Relaxed structures: MgZn2O3

In MgZn2O3, every Mg atom was replaced by Cu or Cd. Each began in the structure of MgZn2O3, and the atoms and the lattice relaxed within its symmetry.

CdZn2O3 (P3m1), relaxed in LDA (VASP):
{"group": "P3m1", "cell": {"a": 3.265, "c": 8.256}, "sites": [["Cd", "1a", 0, 0, 0.6755], ["O", "1a", 0, 0, 0.9381], ["O", "1b", "1/3", "2/3", 0.2475], ["O", "1c", "2/3", "1/3", 0.554], ["Zn", "1b", "1/3", "2/3", 0.0127], ["Zn", "1c", "2/3", "1/3", 0.3222]]}

CdZn2O3 (P3m1), held on the lattice of MgZn2O3, relaxed in LDA (VASP):
{"group": "P3m1", "cell": {"a": 3.194, "c": 7.774}, "sites": [["Cd", "1a", 0, 0, 0.6757], ["O", "1a", 0, 0, 0.9452], ["O", "1b", "1/3", "2/3", 0.2513], ["O", "1c", "2/3", "1/3", 0.5541], ["Zn", "1b", "1/3", "2/3", 0.0086], ["Zn", "1c", "2/3", "1/3", 0.3152]]}
